Crystal record: Zn2Pb2PBi2Sb (P1)

Zn2Pb2PBi2Sb was built from Zn2Sn2PSb3 (C2) by replacing 66.7% of the Sb by Bi in an ordered pattern, then replacing Sn by Pb.

The geometry is from PBEsol (VASP, 450 eV cutoff). Single-point runs followed with r2SCAN (VASP). Values from the machine-learned potential PET-OMat-S follow a separate relaxation.

Computing times, on virtual CPUs of a shared Intel Xeon server
Method | k-points | One run
PBEsol (VASP) | 6×6×6 | 2.6 min on 8 CPUs
r2SCAN (VASP) | 6×6×6 | 5.9 min on 12 CPUs
HSE06 (VASP) | 4×4×4 | 43 min on 16 CPUs
PET-OMat-S | n/a | under 1 s on 1 CPU
One run is the wall time to compute the 8-atom cell from scratch, at fixed geometry with those k-points, plus any analysis of its bands, orbitals and charges, which differs between methods.

The formation energy's elemental references include orthorhombic P. The density of states is a broadened average over interpolated bands, and can be 20% or more from the value at the Fermi level itself.

The crystal is triclinic (P1). Its primitive cell in POSCAR format:
Zn2Pb2PBi2Sb
1.0
6.9586 -3.1559 0.0499
6.9692 3.1795 0.0413
-2.7167 -0.0123 5.63
P Zn Pb Bi Sb
1 2 2 2 1
Direct
0.7899 0.2086 0.4902
0.0858 0.1452 0.8212
0.9032 0.8766 0.1897
0.6576 0.5861 0.374
0.4245 0.3245 0.6186
0.229 0.7728 0.9849
0.5331 0.9563 0.8136
0.0392 0.4676 0.2079

Formation energy (eV/atom): PBEsol gives 0.131, PET-OMat-S gives 0.089
Volume per atom (Å³): PBEsol gives 31.15, PET-OMat-S gives 32.97
Bulk modulus (GPa): PET-OMat-S gives 36
Density of states within 0.4 eV of E_F (states/eV per atom): PBEsol gives 0.25, r2SCAN gives 0.19

It has no band gap in PBEsol.

At 0 K, PET-OMat-S finds no imaginary vibration in a supercell of 64 atoms. In PBEsol it is unstable against its elements.